ScTiRh2 (P4/mmm)

This crystal was modelled from ScTiCo2 (P4/mmm) by replacing Co by Ni, then replacing Ni by Rh.

We optimised the atoms and lattice with plane-wave PBEsol in VASP, keeping the symmetry. For comparison we relaxed it with the machine-learned potential PET-OMat-S and r2SCAN (VASP).

Computing times, on virtual CPUs of a shared AMD EPYC server
Method | k-points | One run
PBEsol (VASP) | 13×13×6 | 95 s on 1 CPU
r2SCAN-L (VASP) | 13×13×6 | 3.3 min on 1 CPU
r2SCAN (VASP) | 13×13×6 | 2.1 min on 4 CPUs
RPA@r2SCAN (VASP) | n/a | 30 min on 16 CPUs
PET-OMat-S | n/a | under 1 s on 1 CPU
One run is the wall time to compute the 4-atom cell from scratch, at fixed geometry with those k-points, plus any analysis of its bands, orbitals and charges, which differs between methods. The RPA's time for a cell covers about twenty starts of its program, on the primitive cell and several k-meshes, which count as one run.

The Fermi velocity is from interpolated bands, which at times puts it 10 to 20% too low. The density of states is a broadened average over interpolated bands, and can be 20% or more from the value at the Fermi level itself.

The crystal is tetragonal (P4/mmm). Its primitive cell in extended XYZ format, in Å:
4
Lattice="3.0362 0 0 0 3.0362 0 0 0 6.6725" pbc="T T T"
Sc 0 0 0
Ti 0 0 3.336
Rh 1.518 1.518 1.801
Rh 1.518 1.518 4.871

Formation energy (eV/atom): PBEsol gives −0.861, PET-OMat-S gives −0.864, r2SCAN gives −0.939
Volume per atom (Å³): PBEsol gives 15.38, PET-OMat-S gives 16.02, r2SCAN gives 15.80
Bulk modulus (GPa): PET-OMat-S gives 148
Density of states at E_F (states/eV per atom): PBEsol gives 0.72, r2SCAN gives 0.68
Mean Fermi velocity (10⁵ m/s): PBEsol gives 3.4, r2SCAN gives 3.6

It has no band gap in PBEsol, and the states at the Fermi level are mainly Rh d and Ti d.

At 0 K, PET-OMat-S finds no imaginary vibration in a supercell of 16 atoms. The RPA's numerical error is about 5 meV per atom in a crystal with a clear gap and 15 in one without, or at times three times that, so it doesn't resolve smaller differences. In RPA@r2SCAN (VASP), at the PBEsol geometry and so with some strain energy, this crystal's formation energy from the elements is −0.860 eV/atom.